Relaxed structures: Ba2Bi2S5

One point defect at a time was put into Ba2Bi2S5: S vacancy (site 2 of 3); H interstitial. The perfect cell has 36 atoms. Its lattice was held, and the atoms relaxed.

Ba2Bi2S5 (C2/m), relaxed in PBEsol:
{"group": "C2/m", "cell": {"a": 14.43, "b": 5.318, "c": 8.406, "beta": 124.98}, "sites": [["Ba", "4i", 0.1191, 0.5, 0.2657], ["Bi", "4i", 0.111, 0, 0.8076], ["S", "2a", 0, 0, 0], ["S", "4i", 0.1223, 0, 0.4902], ["S", "4i", 0.1451, 0.5, 0.9153]]}

A neutral S vacancy (site 2 of 3) in Ba2Bi2S5 (C2/m), 36-atom cell, relaxed in r2SCAN:
35
Lattice="-4.8785 -5.3734 6.9677 4.8785 -5.3734 -6.9677 9.7271 -5.3734 6.9458" pbc="T T T"
Bi 2.762 -5.373 -1.682
Bi 9.851 -8.113 -1.389
S 2.539 -7.989 -0.719
S 2.539 -2.758 -0.719
S 7.293 -8.051 -0.055
S 4.837 -5.373 0.452
S 0.302 -10.747 0.554
S 4.763 -10.747 0.661
Bi 4.774 -8.038 1.276
Bi 12.153 -10.747 1.661
Ba 7.769 -10.747 1.798
Ba 0.503 -7.833 1.773
Ba 7.795 -5.373 1.804
Ba 0.503 -2.913 1.773
S 6.673 -8.039 3.377
S -0.695 -5.373 3.446
S 3.046 -8.022 3.489
S 3.046 -2.725 3.489
S 10.301 -10.747 3.589
Ba 2.082 -10.747 4.992
Ba 9.212 -13.453 5.144
Ba 9.212 -8.04 5.144
Ba 1.928 -5.373 5.122
Bi 4.973 -8.007 5.579
Bi -2.421 -5.373 5.731
S 4.966 -10.747 6.246
S 4.905 -5.373 6.232
S 9.413 -10.747 6.897
S 2.414 -8.069 6.913
S 7.159 -13.504 7.667
S 7.159 -7.99 7.667
Bi -0.104 -8.082 8.243
Bi 7.171 -10.747 8.295
S 1.794 -8.081 10.345
S 5.318 -10.747 10.747

A neutral S vacancy (site 2 of 3) in Ba2Bi2S5 (C2/m), 36-atom cell, relaxed in PBEsol:
35
Lattice="-4.8145 -5.3179 6.8907 4.8145 -5.3179 -6.8907 9.6155 -5.3179 6.8804" pbc="T T T"
Bi 2.705 -5.318 -1.652
Bi 9.751 -8.021 -1.347
S 2.499 -7.907 -0.684
S 2.499 -2.729 -0.684
S 7.211 -7.967 -0.046
S 4.785 -5.318 0.423
S 0.231 -10.636 0.48
S 4.713 -10.636 0.618
Bi 4.697 -7.952 1.265
Bi 11.972 -10.636 1.606
Ba 7.663 -10.636 1.795
Ba 0.489 -7.767 1.754
Ba 7.686 -5.318 1.798
Ba 0.489 -2.868 1.754
S 6.616 -7.957 3.334
S -0.654 -5.318 3.41
S 2.991 -7.947 3.473
S 2.991 -2.689 3.473
S 10.139 -10.636 3.573
Ba 2.062 -10.636 4.961
Ba 9.116 -13.315 5.095
Ba 9.116 -7.957 5.095
Ba 1.933 -5.318 5.072
Bi 4.937 -7.932 5.544
Bi -2.361 -5.318 5.654
S 4.9 -10.636 6.231
S 4.87 -5.318 6.246
S 9.38 -10.636 6.846
S 2.397 -7.986 6.845
S 7.093 -13.353 7.558
S 7.093 -7.919 7.558
Bi 7.082 -10.636 8.222
Bi -0.117 -8.001 8.156
S 1.801 -7.996 10.225
S 5.271 -10.636 10.596

A neutral H interstitial in Ba2Bi2S5 (C2/m), 36-atom cell, relaxed in r2SCAN:
37
Lattice="-4.8785 -5.3734 6.9677 4.8785 -5.3734 -6.9677 9.7271 -5.3734 6.9458" pbc="T T T"
S 4.28 -5.292 -3.446
S 7.851 -7.987 -3.204
Bi 10.045 -7.987 -1.303
Bi 2.576 -5.304 -1.279
H 7.177 -7.987 -1.184
S 2.571 -7.987 -0.561
S 2.589 -2.614 -0.566
S 0.021 -10.688 0.072
S 0.021 -5.287 0.072
S 7.312 -7.987 0.203
S 4.776 -10.672 0.654
S 4.776 -5.303 0.654
Bi 12.068 -10.673 1.411
Bi 4.624 -7.987 1.462
Ba 0.433 -7.987 1.904
Ba 7.733 -10.741 1.954
Ba 7.733 -5.234 1.954
Ba 0.479 -2.614 1.951
S 6.715 -7.987 3.427
S 6.722 -13.361 3.54
S -0.598 -5.309 3.522
S 10.362 -10.668 3.567
S 3.016 -7.987 3.594
Ba 9.352 -13.361 5.169
Ba 2.016 -10.554 5.159
Ba 9.293 -7.987 5.161
Ba 2.016 -5.42 5.159
Bi -2.302 -5.298 5.689
Bi 5.096 -7.987 5.763
S 4.971 -10.677 6.443
S 4.971 -5.298 6.443
S 2.406 -7.987 7.065
S 7.21 -13.361 7.633
S 7.181 -7.987 7.671
Bi -0.18 -7.987 8.281
Bi 7.189 -10.675 8.379
S 5.484 -10.68 10.535

A neutral H interstitial in Ba2Bi2S5 (C2/m), 36-atom cell, relaxed in PBEsol:
37
Lattice="-4.8145 -5.3179 6.8907 4.8145 -5.3179 -6.8907 9.6155 -5.3179 6.8804" pbc="T T T"
S 4.245 -5.238 -3.429
S 7.74 -7.905 -3.149
Bi 9.915 -7.905 -1.263
Bi 2.543 -5.245 -1.259
H 7.112 -7.905 -1.238
S 2.514 -7.905 -0.527
S 2.523 -2.587 -0.528
S 0.017 -10.573 0.073
S 0.017 -5.237 0.073
S 7.225 -7.905 0.193
S 4.744 -10.564 0.64
S 4.744 -5.246 0.64
Bi 11.923 -10.567 1.405
Bi 4.588 -7.905 1.443
Ba 7.651 -10.622 1.934
Ba 0.44 -7.905 1.886
Ba 7.651 -5.188 1.934
Ba 0.469 -2.587 1.923
S 6.656 -7.905 3.364
S 6.644 -13.223 3.47
S -0.57 -5.254 3.462
S 10.223 -10.56 3.568
S 2.978 -7.905 3.598
Ba 9.231 -13.223 5.123
Ba 1.983 -10.448 5.12
Ba 9.181 -7.905 5.117
Ba 1.983 -5.361 5.12
Bi -2.271 -5.247 5.632
Bi 5.012 -7.905 5.686
S 4.892 -10.567 6.402
S 4.892 -5.243 6.402
S 2.401 -7.905 6.996
S 7.154 -13.223 7.538
S 7.128 -7.905 7.569
Bi -0.163 -7.905 8.23
Bi 7.108 -10.561 8.296
S 5.408 -10.567 10.458
